Relaxed structures: Pd3CuZn2

In Pd3CuZn2, a fraction x of the Cu atoms was replaced by Ni. Every composition used one cell of 12 atoms with 2 of these sites, and the atoms and the lattice relaxed.

Pd3CuZn2 (P4/mmm), relaxed in r2SCAN+rVV10:
{"group": "P4/mmm", "cell": {"a": 3.022, "c": 8.841}, "sites": [["Cu", "1d", 0.5, 0.5, 0.5], ["Pd", "1a", 0, 0, 0], ["Pd", "2g", 0, 0, 0.3348], ["Zn", "2h", 0.5, 0.5, 0.1717]]}

Pd6CuNiZn4 (I4/mmm), relaxed in PBEsol:
{"group": "I4/mmm", "cell": {"a": 4.261, "c": 17.657}, "sites": [["Cu", "2a", 0, 0, 0], ["Ni", "2b", 0, 0, 0.5], ["Pd", "4d", 0, 0.5, 0.25], ["Pd", "8g", 0, 0.5, 0.0818], ["Zn", "4e", 0, 0, 0.1633], ["Zn", "4e", 0, 0, 0.3371]]}

Pd6CuNiZn4 (I4/mmm), relaxed in r2SCAN+rVV10 (doubtful: a missing or small moment may come from starting with too little spin, or none):
{"group": "I4/mmm", "cell": {"a": 4.264, "c": 17.681}, "sites": [["Cu", "2a", 0, 0, 0], ["Ni", "2b", 0, 0, 0.5], ["Pd", "4d", 0, 0.5, 0.25], ["Pd", "8g", 0, 0.5, 0.0819], ["Zn", "4e", 0, 0, 0.1632], ["Zn", "4e", 0, 0, 0.3371]]}

Pd6CuNiZn4 (I4/mmm), relaxed in HSE06 (doubtful: a missing or small moment may come from starting with too little spin, or none):
{"group": "I4/mmm", "cell": {"a": 4.301, "c": 17.879}, "sites": [["Cu", "2a", 0, 0, 0], ["Ni", "2b", 0, 0, 0.5], ["Pd", "4d", 0, 0.5, 0.25], ["Pd", "8g", 0, 0.5, 0.0821], ["Zn", "4e", 0, 0, 0.1625], ["Zn", "4e", 0, 0, 0.3378]]}

Pd3NiZn2 (P4/mmm), spin-polarized, relaxed in r2SCAN:
{"group": "P4/mmm", "cell": {"a": 3.045, "c": 8.786}, "sites": [["Ni", "1d", 0.5, 0.5, 0.5], ["Pd", "1a", 0, 0, 0], ["Pd", "2g", 0, 0, 0.3377], ["Zn", "2h", 0.5, 0.5, 0.1738]]}

Pd3NiZn2 (P4/mmm), spin-polarized, relaxed in HSE06:
{"group": "P4/mmm", "cell": {"a": 3.053, "c": 8.983}, "sites": [["Ni", "1d", 0.5, 0.5, 0.5], ["Pd", "1a", 0, 0, 0], ["Pd", "2g", 0, 0, 0.3323], ["Zn", "2h", 0.5, 0.5, 0.172]]}
